Tetragonal In3Zn2Sn from first principles

This crystal was modelled from Mg3Zn2Sn (P4/mmm) by replacing Mg by In.

r2SCAN: meta-GGA DFT (our DFT code), gave the structure
PBEsol: plane-wave DFT (our DFT code), relaxed for itself
PET-MAD-S 1.6: machine-learned potential, relaxed for itself
SOGGA: plane-wave DFT (VASP), relaxed for itself

Computing times, on virtual CPUs of a shared AMD EPYC server
Method | k-points | One run
r2SCAN (our DFT code) | 12×12×4 | 66 s on 1 CPU
r2SCAN (GPAW) | 12×12×4 | not given
PBEsol (our DFT code) | 12×12×4 | 41 s on 1 CPU
SOGGA (VASP) | 12×12×4 | not given
r2SCAN+SOC (our DFT code) | 12×12×4 | 60 s on 2 CPUs
PET-MAD-S 1.6 | n/a | under 1 s on 1 CPU
One run is the wall time to compute the 6-atom cell from scratch, at fixed geometry with those k-points, plus any analysis of its bands, orbitals and charges, which differs between methods.

A machine-learned potential finds that this structure, once disturbed, distorts and gains at least 13 meV per atom. SOGGA is a GGA for solids, which keeps the gradient expansion to second order. The density of states is a broadened average over interpolated bands, and can be 20% or more from the value at the Fermi level itself.

Tetragonal, P4/mmm (No. 123), with a = 3.245 Å, c = 12.825 Å
In 1a (0, 0, 0), 2g (0, 0, 0.3039)
Zn 2h (1/2, 1/2, 0.1524)
Sn 1d (1/2, 1/2, 1/2)

Formation energy (eV/atom): r2SCAN gives 0.140, PBEsol gives 0.089, PET-MAD-S 1.6 gives 0.111, SOGGA gives 0.075
Volume per atom (Å³): r2SCAN gives 22.50, PBEsol gives 22.03, PET-MAD-S 1.6 gives 22.20, SOGGA gives 21.55
Bulk modulus (GPa): PBEsol gives 52
Density of states at E_F (states/eV per atom): r2SCAN gives 0.41, PBEsol gives 0.43, SOGGA gives 0.43
Highest phonon at Γ (cm⁻¹): PBEsol gives 123, PET-MAD-S 1.6 gives 130, SOGGA gives 131

It has no band gap in r2SCAN. The hybrid HSE06 in our DFT code has no result, as it relaxes the crystal to another structure.

At 0 K, PBEsol finds no imaginary vibration at the zone centre, though PET-MAD-S 1.6 finds it unstable, with imaginary vibration at the zone centre (down to 33i cm⁻¹). In r2SCAN it is unstable against its elements.